Relaxed structures: Tl6TeO6

In Tl6TeO6, every Te atom was replaced by Se or W. Each began in the structure of Tl6TeO6, and the atoms and the lattice relaxed within its symmetry.

Tl6SeO6 (R-3), held on the lattice of Tl6TeO6, relaxed in PBE (VASP):
{"group": "R-3", "cell": {"a": 9.724, "c": 11.2}, "sites": [["O", "18f", 0.0596, 0.1802, 0.906], ["Se", "3a", 0, 0, 0], ["Tl", "18f", 0.0529, 0.2436, 0.6899]]}
